Relaxed structures from a DFT study of interstitial Au in Si3N4 (P63/m)

They can include metastable forms and reference structures, such as a clean host or a free molecule. Learned potentials proposed many of the starting structures, and made any amorphous part.

A periodic cell (AuN96Si72, charge -1), relaxed in r2SCAN:
169
Lattice="0 13.1731 0 11.4083 6.5866 0 -3.8028 6.5866 -11.6244" pbc="T T T"
N -2.433 8.554 -10.906
N 1.019 10.999 -10.884
N 3.792 10.975 -10.882
Si -2.202 11.648 -10.892
Si 5.389 11.632 -10.899
Si 2.416 12.019 -10.892
N -2.386 13.368 -10.884
N 5.212 13.367 -10.906
N 1.368 15.134 -10.884
Si -0.214 15.833 -10.892
Si 7.384 15.854 -10.899
N 0.003 17.547 -10.882
N -2.779 17.581 -10.905
N 4.808 17.597 -10.891
N 7.614 17.566 -10.882
Si 1.589 18.235 -10.895
Si -1.365 18.601 -10.899
Si 6.225 18.596 -10.895
N 1.432 19.961 -10.891
N 5.168 21.703 -10.891
Si 3.594 22.43 -10.895
N -1.411 6.374 -9.441
Si -1.598 8.098 -9.45
N -0.003 8.773 -9.442
N 2.782 8.762 -9.44
Si 0.21 10.49 -9.44
N -1.372 11.195 -9.435
N 6.231 11.199 -9.441
N 2.393 12.965 -9.435
Si -2.423 14.324 -9.44
Si 5.189 14.318 -9.45
Si 2.213 14.688 -9.44
N -1.022 15.341 -9.435
N 6.588 15.342 -9.441
N 3.807 15.362 -9.442
Si 4.012 17.081 -9.444
N 2.425 17.779 -9.44
N 6.202 19.548 -9.44
Si 1.384 20.909 -9.444
Si 6.013 21.271 -9.444
N 7.604 21.953 -9.442
Si 7.818 23.672 -9.45
Si -1.381 5.425 -7.992
N -2.43 8.547 -7.993
Si 3.593 9.257 -7.991
N 1.018 10.992 -7.987
N 3.802 10.973 -7.989
Si -2.21 11.649 -7.987
Si 5.394 11.648 -7.992
Si 2.42 12.012 -7.987
N -2.392 13.373 -7.986
N 5.216 13.373 -7.993
N 1.375 15.136 -7.986
Si -0.21 15.84 -7.987
Si 7.396 15.842 -7.991
N -0.001 17.557 -7.989
N 4.822 17.578 -7.991
N 7.607 17.558 -7.989
Si 1.59 18.234 -7.991
Si 6.226 18.597 -7.991
N 1.409 19.959 -7.991
N 5.178 21.724 -7.991
N 8.622 24.168 -7.993
N -1.404 6.374 -6.542
Si 1.379 7.738 -6.539
Si -1.593 8.097 -6.54
N -0.002 8.78 -6.54
N 2.782 8.756 -6.543
Si 0.213 10.498 -6.53
Si 7.814 10.495 -6.539
N -1.373 11.199 -6.538
N 6.228 11.193 -6.541
N 2.39 12.961 -6.537
Si 5.187 14.323 -6.539
Si 2.205 14.686 -6.529
N -1.017 15.34 -6.538
N 6.585 15.347 -6.541
N 3.801 15.359 -6.539
Si 4.013 17.076 -6.539
N 2.43 17.782 -6.543
N 6.197 19.55 -6.543
Si 8.991 20.904 -6.529
Si 6.017 21.274 -6.538
N 7.61 21.949 -6.539
N 0.008 4.392 -5.097
Si 1.6 5.062 -5.087
Si -1.38 5.423 -5.087
N 1.416 6.782 -5.095
N 5.171 8.547 -5.095
Si 3.589 9.248 -5.087
N 1.025 10.993 -5.074
N 3.805 10.962 -5.096
N 8.612 11.009 -5.092
Si 5.392 11.648 -5.086
Si 2.436 12.015 -5.08
N 5.234 13.374 -5.091
N 1.37 15.142 -5.074
N 8.971 15.117 -5.092
Si 7.397 15.844 -5.086
Si -0.221 15.853 -5.08
N 4.821 17.585 -5.095
N 7.596 17.561 -5.097
Si 9.193 18.219 -5.08
Si 6.219 18.605 -5.087
N 9.014 19.953 -5.074
N -1.095 2.258 -3.654
N -0.004 8.734 -3.652
N 7.572 8.801 -3.652
N 2.508 12.984 -3.654
N 3.841 15.379 -3.652
N 9.996 17.673 -3.654
N 2.443 4.626 -3.638
N 6.175 6.38 -3.639
Si 1.388 7.715 -3.631
Si 5.993 8.104 -3.631
N 2.791 8.735 -3.638
Si 0.214 10.444 -3.632
Si 7.803 10.51 -3.634
N 6.217 11.207 -3.632
N 9.997 12.944 -3.632
Si 5.206 14.325 -3.634
Si 2.252 14.714 -3.632
Si 9.808 14.667 -3.634
N 6.603 15.35 -3.631
Si 4.028 17.095 -3.631
Si 8.943 20.93 -3.632
Si -0.207 2.602 -2.176
N -0.007 4.357 -2.178
Si 1.583 5.028 -2.177
Si 6.257 5.435 -2.177
N 1.413 6.765 -2.177
N 8.769 6.811 -2.178
N 5.158 8.559 -2.177
Si 3.568 9.279 -2.177
N 1.12 10.768 -2.178
N 3.782 10.991 -2.178
N 8.599 11.01 -2.179
Si 5.373 11.657 -2.179
Si 2.363 12.042 -2.176
Si 10.03 11.988 -2.179
Au -0.001 13.167 -2.161
N 5.24 13.385 -2.179
N 8.977 15.107 -2.179
N 1.518 15.336 -2.178
Si 7.415 15.856 -2.179
N 4.838 17.591 -2.178
N 7.634 17.567 -2.178
Si 9.253 18.271 -2.176
Si 4.028 3.923 -0.723
N 2.443 4.626 -0.716
N 6.174 6.38 -0.716
Si 1.389 7.714 -0.723
Si 8.943 7.757 -0.724
Si 5.992 8.104 -0.723
N -0.003 8.734 -0.705
N 2.791 8.735 -0.716
N 7.571 8.8 -0.705
N 10.308 8.852 -0.699
Si 0.214 10.444 -0.723
Si 7.803 10.508 -0.724
N 6.216 11.206 -0.726
N 9.998 12.944 -0.726
N 2.516 12.984 -0.699
Si 5.204 14.325 -0.724
Si 2.251 14.713 -0.724
Si 9.809 14.668 -0.724
N 3.841 15.381 -0.705
N 6.602 15.351 -0.726
N 9.992 17.665 -0.699

A periodic cell (AuN96Si72, atomic moments summing to 0.7 μB), relaxed in r2SCAN:
169
Lattice="0 13.1731 0 11.4083 6.5866 0 -3.8028 6.5866 -11.6244" pbc="T T T"
N -2.429 8.556 -10.896
N 1.02 10.996 -10.897
N 3.805 10.981 -10.898
Si -2.212 11.656 -10.898
Si 5.397 11.657 -10.898
Si 2.42 12.019 -10.898
N -2.397 13.379 -10.897
N 5.213 13.381 -10.896
N 1.375 15.147 -10.897
Si -0.211 15.848 -10.898
Si 7.394 15.845 -10.898
N -2.787 17.585 -10.896
N -0.004 17.567 -10.898
N 4.822 17.584 -10.895
N 7.605 17.562 -10.898
Si 1.589 18.242 -10.897
Si -1.386 18.608 -10.898
Si 6.224 18.604 -10.897
N 1.407 19.966 -10.895
N 5.177 21.733 -10.895
Si 3.593 22.437 -10.897
N -1.412 6.381 -9.445
Si -1.592 8.106 -9.444
N -0.001 8.784 -9.445
N 2.783 8.764 -9.446
Si 0.209 10.499 -9.447
N -1.375 11.206 -9.445
N 6.23 11.205 -9.445
N 2.39 12.968 -9.445
Si -2.422 14.33 -9.447
Si 5.183 14.331 -9.444
Si 2.21 14.693 -9.447
N -1.018 15.348 -9.445
N 6.587 15.349 -9.445
N 3.801 15.369 -9.445
Si 4.011 17.085 -9.445
N 2.426 17.79 -9.446
N 6.196 19.555 -9.446
Si 1.38 20.917 -9.445
Si 6.014 21.28 -9.445
N 7.605 21.956 -9.445
Si 7.814 23.672 -9.444
Si -1.382 5.43 -7.992
N -2.429 8.56 -7.995
Si 3.592 9.262 -7.993
N 1.016 11 -7.994
N 3.799 10.98 -7.991
Si -2.208 11.657 -7.992
Si 5.392 11.655 -7.992
Si 2.417 12.021 -7.992
N -2.392 13.381 -7.994
N 5.209 13.379 -7.995
N 1.374 15.142 -7.994
Si -0.212 15.845 -7.992
Si 7.396 15.85 -7.992
N -0.001 17.562 -7.991
N 4.822 17.582 -7.994
N 7.608 17.567 -7.991
Si 1.591 18.242 -7.993
Si 6.222 18.605 -7.993
N 1.405 19.966 -7.994
N 5.178 21.734 -7.994
N 8.625 24.17 -7.995
N -1.416 6.384 -6.544
Si 1.381 7.743 -6.541
Si -1.597 8.105 -6.542
N -0.005 8.778 -6.545
N 2.788 8.756 -6.543
Si 0.215 10.489 -6.543
Si 7.816 10.504 -6.542
N -1.371 11.206 -6.533
N 6.234 11.208 -6.544
N 2.388 12.972 -6.533
Si 5.187 14.326 -6.542
Si 2.216 14.704 -6.543
N -1.02 15.345 -6.533
N 6.587 15.344 -6.544
N 3.808 15.368 -6.545
Si 4.011 17.087 -6.542
N 2.431 17.798 -6.543
N 6.186 19.554 -6.543
Si 8.974 20.916 -6.543
Si 6.013 21.279 -6.541
N 7.602 21.962 -6.545
N 0.001 4.419 -5.095
Si 1.598 5.079 -5.089
Si -1.389 5.444 -5.087
N 1.414 6.8 -5.088
N 5.18 8.55 -5.088
Si 3.597 9.251 -5.088
N 1.067 10.936 -5.099
N 3.824 10.964 -5.095
N 8.621 11.005 -5.089
Si 5.407 11.655 -5.087
Si 2.454 12.002 -5.096
N 5.218 13.379 -5.089
N 8.975 15.139 -5.089
N 1.403 15.218 -5.099
Si 7.388 15.837 -5.087
Si -0.213 15.887 -5.096
N 4.811 17.586 -5.088
N 7.581 17.554 -5.095
Si 9.165 18.221 -5.096
Si 6.21 18.607 -5.089
N 8.936 19.954 -5.099
N -1.082 2.298 -3.633
N 2.428 4.631 -3.633
N 6.183 6.377 -3.633
Si 1.386 7.744 -3.633
Si 6.011 8.102 -3.633
N 0.002 8.778 -3.633
N 2.794 8.755 -3.633
N 7.598 8.783 -3.633
Si 0.221 10.493 -3.633
Si 7.821 10.496 -3.633
N 6.239 11.209 -3.633
N 2.529 12.962 -3.633
N 9.989 12.974 -3.633
Au -0.001 13.174 -3.637
Si 5.178 14.326 -3.633
Si 2.21 14.707 -3.634
Si 9.815 14.7 -3.633
N 6.586 15.34 -3.632
N 3.805 15.375 -3.633
Si 4.008 17.09 -3.633
N 9.959 17.676 -3.633
Si 8.975 20.909 -3.634
Si -0.213 2.713 -2.17
N 0.001 4.418 -2.17
Si 1.598 5.079 -2.177
Si 6.21 5.433 -2.177
N 1.414 6.8 -2.178
N 5.18 8.55 -2.179
Si 3.597 9.251 -2.177
N 1.067 10.937 -2.168
N 3.823 10.964 -2.17
N 8.621 11.004 -2.176
Si 5.407 11.655 -2.178
Si 2.454 12.002 -2.17
Si 10.019 12.03 -2.178
N 5.218 13.379 -2.176
N 8.975 15.139 -2.176
N 1.402 15.217 -2.168
Si 7.388 15.837 -2.178
N 4.812 17.586 -2.179
N 7.581 17.554 -2.17
Si 9.165 18.221 -2.17
N 8.937 19.955 -2.168
Si 4.012 3.913 -0.725
N 2.431 4.625 -0.723
N 6.186 6.382 -0.723
Si 1.381 7.743 -0.725
Si 8.974 7.743 -0.723
Si 6.013 8.107 -0.725
N -0.005 8.778 -0.721
N 2.787 8.756 -0.723
N 7.602 8.789 -0.722
N 10.388 8.758 -0.732
Si 0.215 10.489 -0.723
Si 7.815 10.504 -0.724
N 6.234 11.208 -0.721
N 2.388 12.972 -0.732
N 9.992 12.97 -0.721
Si 5.187 14.327 -0.724
Si 2.216 14.704 -0.723
Si 9.811 14.692 -0.723
N 6.588 15.344 -0.721
N 3.808 15.368 -0.722
N 10.038 17.793 -0.732

A periodic cell (AuN96Si72, charge +2, atomic moments summing to 0.8 μB), relaxed in r2SCAN:
169
Lattice="0 13.1731 0 11.4083 6.5866 0 -3.8028 6.5866 -11.6244" pbc="T T T"
N -2.431 8.554 -10.894
N 1.017 11 -10.902
N 3.805 10.975 -10.902
Si 5.395 11.648 -10.884
Si -2.212 11.654 -10.898
Si 2.423 12.014 -10.898
N -2.387 13.377 -10.899
N 5.226 13.376 -10.899
N 1.378 15.141 -10.902
Si -0.206 15.847 -10.899
Si 7.398 15.856 -10.882
N -2.785 17.583 -10.892
N 0.002 17.565 -10.902
N 4.822 17.578 -10.899
N 7.604 17.568 -10.899
Si 1.595 18.243 -10.894
Si -1.38 18.601 -10.88
Si 6.219 18.605 -10.894
N 1.406 19.966 -10.898
N 5.179 21.731 -10.896
Si 3.594 22.43 -10.893
N -1.017 15.349 -9.451
N 3.805 15.367 -9.451
N -1.411 6.382 -9.439
Si -1.592 8.106 -9.436
N 0 8.782 -9.45
N 2.785 8.763 -9.444
Si 0.208 10.498 -9.448
N -1.376 11.201 -9.449
N 6.232 11.202 -9.437
N 2.396 12.966 -9.449
Si -2.419 14.329 -9.449
Si 5.186 14.328 -9.438
Si 2.213 14.691 -9.448
N 6.587 15.348 -9.439
Si 4.012 17.085 -9.444
N 2.429 17.79 -9.445
N 6.193 19.552 -9.444
Si 1.383 20.916 -9.444
Si 6.013 21.276 -9.443
N 7.605 21.954 -9.445
Si 7.816 23.669 -9.434
Si -1.384 5.43 -7.988
N -2.427 8.559 -7.987
Si 3.593 9.261 -7.992
N 1.019 10.998 -7.997
N 3.8 10.98 -7.986
Si -2.211 11.653 -8
Si 5.392 11.656 -7.988
Si 2.419 12.018 -7.998
N -2.392 13.377 -7.997
N 5.209 13.38 -7.987
N 1.374 15.145 -7.999
Si -0.211 15.85 -8.002
Si 7.397 15.848 -7.988
N 0 17.565 -7.992
N 4.821 17.583 -7.993
N 7.606 17.565 -7.987
Si 1.592 18.243 -7.993
Si 6.222 18.604 -7.992
N 1.412 19.967 -7.993
N 5.177 21.729 -7.992
N 8.623 24.17 -7.985
Si 0.208 10.49 -6.555
Si 2.211 14.698 -6.552
Si 8.986 20.919 -6.557
N -1.416 6.382 -6.537
Si 1.386 7.741 -6.543
Si -1.591 8.105 -6.539
N 0.001 8.778 -6.538
N 2.783 8.769 -6.538
Si 7.811 10.499 -6.538
N -1.371 11.206 -6.542
N 6.228 11.206 -6.534
N 2.38 12.97 -6.537
Si 5.182 14.332 -6.539
N -1.018 15.349 -6.545
N 6.588 15.346 -6.535
N 3.801 15.371 -6.535
Si 4.012 17.09 -6.544
N 2.427 17.788 -6.54
N 6.199 19.554 -6.538
Si 6.01 21.277 -6.543
N 7.603 21.954 -6.535
N -0.001 4.403 -5.085
Si 1.595 5.07 -5.092
Si -1.39 5.435 -5.09
N 1.423 6.79 -5.089
N 5.17 8.555 -5.087
Si 3.589 9.261 -5.088
N 1.018 10.978 -5.088
N 3.797 10.987 -5.072
N 8.624 10.992 -5.084
Si 5.394 11.661 -5.088
Si 2.411 12.003 -5.11
N 5.194 13.382 -5.081
N 1.373 15.158 -5.089
N 8.986 15.153 -5.082
Si 7.398 15.844 -5.089
Si -0.213 15.873 -5.111
N 4.822 17.592 -5.088
N 7.608 17.563 -5.077
Si 9.189 18.239 -5.109
Si 6.226 18.607 -5.09
N 9.015 19.968 -5.09
Si 2.242 14.76 -3.653
Si 8.937 20.944 -3.668
N -1.043 2.21 -3.637
N 2.423 4.605 -3.633
N 6.213 6.382 -3.631
Si 1.397 7.724 -3.636
Si 5.995 8.103 -3.637
N -0.001 8.744 -3.633
N 2.781 8.769 -3.632
N 7.58 8.795 -3.63
Si 0.241 10.425 -3.646
Si 7.811 10.514 -3.634
N 6.232 11.218 -3.634
N 2.308 12.977 -3.614
N 9.977 12.963 -3.634
Si 5.2 14.328 -3.633
Si 9.805 14.678 -3.633
N 6.598 15.341 -3.632
N 3.824 15.379 -3.632
Si 4.018 17.103 -3.638
N 10.057 17.788 -3.628
Au -0.001 13.173 -2.912
Si -0.241 2.747 -2.166
N 0.001 4.429 -2.179
Si 1.603 5.081 -2.179
Si 6.208 5.432 -2.179
N 1.43 6.797 -2.178
N 5.176 8.542 -2.178
Si 3.597 9.246 -2.178
N 1.044 10.961 -2.175
N 3.827 10.965 -2.182
N 8.627 10.991 -2.18
Si 5.412 11.656 -2.175
Si 10.011 12.035 -2.176
N 5.195 13.378 -2.181
N 1.353 15.147 -2.183
N 8.985 15.155 -2.179
Si 7.39 15.83 -2.174
N 4.811 17.592 -2.18
N 7.585 17.554 -2.181
Si 9.167 18.174 -2.159
N 9.098 19.956 -2.198
Si 2.47 11.989 -2.143
Si 4.01 3.915 -0.723
N 2.422 4.606 -0.73
N 6.214 6.378 -0.731
Si 1.39 7.738 -0.722
Si 8.997 7.756 -0.702
Si 6.014 8.099 -0.724
N 0.001 8.77 -0.727
N 2.784 8.768 -0.728
N 7.611 8.773 -0.74
N 10.39 8.78 -0.724
Si 0.213 10.473 -0.701
Si 7.819 10.498 -0.724
N 6.238 11.205 -0.725
N 2.392 12.965 -0.722
N 9.985 12.969 -0.723
Si 5.182 14.327 -0.722
Si 2.219 14.694 -0.703
Si 9.813 14.69 -0.72
N 6.586 15.341 -0.724
N 3.8 15.37 -0.734
N 10.035 17.776 -0.722

A periodic cell (AuN96Si72, charge +1), relaxed in r2SCAN:
169
Lattice="0 13.1731 0 11.4083 6.5866 0 -3.8028 6.5866 -11.6244" pbc="T T T"
N -2.426 8.559 -10.897
N 1.016 10.996 -10.893
N 3.8 10.981 -10.901
Si -2.21 11.657 -10.889
Si 5.394 11.656 -10.897
Si 2.418 12.018 -10.889
N -2.394 13.381 -10.892
N 5.21 13.38 -10.897
N 1.377 15.143 -10.893
Si -0.209 15.845 -10.889
Si 7.397 15.848 -10.897
N -2.784 17.582 -10.897
N -0.002 17.561 -10.901
N 4.822 17.585 -10.9
N 7.608 17.565 -10.9
Si 1.59 18.24 -10.898
Si -1.384 18.603 -10.897
Si 6.225 18.604 -10.898
N 1.409 19.965 -10.899
N 5.177 21.732 -10.899
Si 3.592 22.436 -10.899
N -1.409 6.38 -9.447
Si -1.591 8.105 -9.444
N 0 8.782 -9.444
N 2.785 8.763 -9.446
Si 0.208 10.498 -9.439
N -1.375 11.206 -9.439
N 6.229 11.203 -9.446
N 2.391 12.966 -9.439
Si -2.422 14.331 -9.439
Si 5.185 14.33 -9.444
Si 2.213 14.692 -9.439
N -1.016 15.348 -9.439
N 3.803 15.37 -9.444
N 6.587 15.351 -9.446
Si 4.012 17.085 -9.45
N 2.427 17.79 -9.446
N 6.196 19.554 -9.446
Si 1.382 20.916 -9.449
Si 6.014 21.278 -9.449
N 7.605 21.955 -9.444
Si 7.814 23.672 -9.444
Si -1.382 5.432 -7.994
N -2.429 8.558 -7.993
Si 3.594 9.26 -7.997
N 1.018 10.995 -7.988
N 3.801 10.976 -7.987
Si -2.212 11.657 -7.987
Si 5.394 11.654 -7.994
Si 2.419 12.016 -7.987
N -2.396 13.38 -7.988
N 5.211 13.378 -7.993
N 1.377 15.146 -7.988
Si -0.208 15.847 -7.987
Si 7.395 15.848 -7.994
N 0.002 17.564 -7.987
N 4.819 17.585 -7.995
N 7.604 17.567 -7.987
Si 1.592 18.243 -7.997
Si 6.221 18.604 -7.997
N 1.411 19.967 -7.995
N 5.178 21.728 -7.995
N 8.625 24.171 -7.993
Si 1.369 7.746 -6.551
Si 6.023 21.288 -6.55
N -1.407 6.381 -6.541
Si -1.596 8.105 -6.542
N -0.005 8.785 -6.538
N 2.787 8.753 -6.537
Si 0.208 10.5 -6.538
Si 7.816 10.503 -6.542
N -1.373 11.209 -6.534
N 6.229 11.202 -6.541
N 2.386 12.967 -6.534
Si 5.188 14.326 -6.542
Si 2.211 14.691 -6.539
N -1.015 15.344 -6.534
N 3.803 15.364 -6.539
N 6.586 15.351 -6.541
Si 4.016 17.073 -6.55
N 2.435 17.798 -6.537
N 6.185 19.557 -6.537
Si 8.989 20.916 -6.539
N 7.61 21.958 -6.539
N -0.007 4.384 -5.08
Si 1.568 5.059 -5.108
Si -1.386 5.436 -5.089
N 1.363 6.79 -5.091
N 5.198 8.599 -5.092
Si 3.596 9.287 -5.108
N 1.022 10.986 -5.082
N 3.799 10.988 -5.08
N 8.623 11.005 -5.089
Si 5.4 11.655 -5.089
Si 2.413 12.022 -5.084
N 5.218 13.376 -5.089
N 8.974 15.14 -5.089
N 1.382 15.153 -5.082
Si -0.209 15.84 -5.084
Si 7.393 15.843 -5.089
N 4.847 17.546 -5.091
N 7.615 17.563 -5.08
Si 9.204 18.246 -5.084
Si 6.243 18.589 -5.109
N 9.003 19.968 -5.082
N -1.008 2.166 -3.63
N 2.447 4.634 -3.631
N 6.169 6.389 -3.632
Au 3.801 6.586 -3.641
Si 1.315 7.742 -3.632
Si 6.046 8.164 -3.632
N 2.789 8.736 -3.631
N -0.024 8.797 -3.632
N 7.63 8.795 -3.632
Si 0.204 10.511 -3.63
Si 7.824 10.516 -3.634
N 6.23 11.198 -3.633
N 2.378 12.964 -3.631
N 10.003 12.97 -3.634
Si 5.194 14.313 -3.634
Si 2.203 14.681 -3.63
Si 9.797 14.692 -3.634
N 3.801 15.341 -3.632
N 6.583 15.352 -3.633
Si 4.045 17.028 -3.632
N 10.037 17.804 -3.631
Si 9 20.915 -3.63
Si -0.21 2.666 -2.177
N -0.007 4.385 -2.183
Si 1.568 5.06 -2.155
Si 6.242 5.415 -2.155
N 1.364 6.791 -2.172
N 5.198 8.598 -2.172
Si 3.597 9.286 -2.155
N 1.022 10.987 -2.179
N 3.799 10.988 -2.183
N 8.624 11.005 -2.179
Si 5.4 11.655 -2.178
Si 2.413 12.022 -2.177
Si 10.023 12.023 -2.178
N 5.218 13.376 -2.179
N 8.974 15.14 -2.179
N 1.382 15.153 -2.179
Si 7.393 15.843 -2.178
N 4.846 17.545 -2.172
N 7.614 17.563 -2.183
Si 9.204 18.246 -2.177
N 9.003 19.968 -2.179
Si 4.015 3.9 -0.713
N 2.435 4.626 -0.725
N 6.184 6.383 -0.726
Si 1.37 7.747 -0.713
Si 8.989 7.743 -0.722
Si 6.023 8.114 -0.713
N -0.005 8.785 -0.727
N 2.788 8.752 -0.726
N 7.61 8.785 -0.726
N 10.393 8.758 -0.726
Si 0.208 10.5 -0.722
Si 7.816 10.503 -0.726
N 6.229 11.201 -0.726
N 2.387 12.967 -0.727
N 10.001 12.968 -0.726
Si 5.187 14.326 -0.726
Si 2.21 14.691 -0.722
Si 9.812 14.691 -0.726
N 3.802 15.364 -0.726
N 6.585 15.352 -0.726
N 10.036 17.795 -0.727

A periodic cell (AuN48Si36, charge +1), relaxed in r2SCAN:
85
Lattice="3.8028 -6.5866 5.8122 -7.6055 0 5.8122 -3.8028 -6.5866 -5.8122" pbc="T T T"
N -2.807 -8.787 -2.19
N -6.202 -6.421 -2.192
N -2.459 -4.664 -2.193
Si -3.615 -9.313 -0.754
Si -6.256 -5.461 -0.754
Si -1.599 -5.1 -0.756
N -1.044 -11.03 -0.744
N -5.206 -8.612 -0.739
N -9.03 -6.829 -0.742
N -1.411 -6.828 -0.739
N -4.854 -4.432 -0.741
N -1.398 -2.015 -0.743
Si -0.228 -10.549 0.708
N -7.654 -8.835 0.708
N -2.783 -8.816 0.714
N 0.007 -8.837 0.707
Si -6.074 -8.189 0.701
Si -9.02 -7.775 0.709
Si -1.342 -7.793 0.7
N -6.239 -6.429 0.715
N -2.446 -4.63 0.714
Si -4.052 -3.891 0.698
N -3.822 -2.2 0.706
Si -2.221 -1.546 0.708
Au -3.825 -6.623 1.298
Si -2.431 -12.068 2.163
N -3.823 -11.043 2.167
N -1.044 -11.029 2.163
Si -3.6 -9.349 2.178
N -5.208 -8.63 2.164
N -9.029 -6.829 2.163
N -1.391 -6.819 2.16
Si -6.293 -5.452 2.179
Si 1.373 -5.473 2.165
Si -9.234 -5.108 2.162
Si -1.573 -5.068 2.179
N -7.651 -4.415 2.166
N -4.87 -4.417 2.161
N 0.005 -4.413 2.167
Si -7.416 -2.7 2.167
Si 0.195 -2.695 2.164
N -1.398 -2.014 2.162
N -6.25 -11.237 3.618
Si -7.836 -10.54 3.619
Si -0.234 -10.533 3.613
N -7.629 -8.823 3.615
N -2.798 -8.804 3.613
N -0.015 -8.82 3.615
Si -6.045 -8.15 3.63
Si 1.576 -8.141 3.618
Si -9.004 -7.778 3.614
Si -1.39 -7.783 3.625
N -6.222 -6.421 3.612
N 1.387 -6.419 3.617
N -2.448 -4.647 3.613
Si -4.035 -3.936 3.627
N -6.604 -2.215 3.619
N -3.823 -2.228 3.616
Si -2.231 -1.56 3.613
Si -5.208 -1.19 3.619
Si -5.419 -11.694 5.069
N -3.828 -11.013 5.072
Si -3.608 -9.298 5.072
N -5.188 -8.589 5.068
N -1.44 -6.826 5.066
Si -6.245 -5.472 5.073
Si 1.365 -5.471 5.068
Si -1.615 -5.103 5.073
N -4.841 -4.458 5.067
N -7.621 -4.425 5.072
N -0.02 -4.434 5.071
Si -7.415 -2.707 5.069
N -6.256 -11.253 6.521
N -2.8 -8.802 6.523
Si -6.016 -8.142 6.525
Si -1.412 -7.764 6.524
N -6.219 -6.421 6.523
N 1.401 -6.415 6.521
N -2.448 -4.65 6.524
Si -4.041 -3.966 6.524
N -6.614 -2.204 6.522
N -5.193 -8.587 7.979
N -1.44 -6.831 7.979
Si -1.622 -5.113 7.979
N -4.837 -4.455 7.979
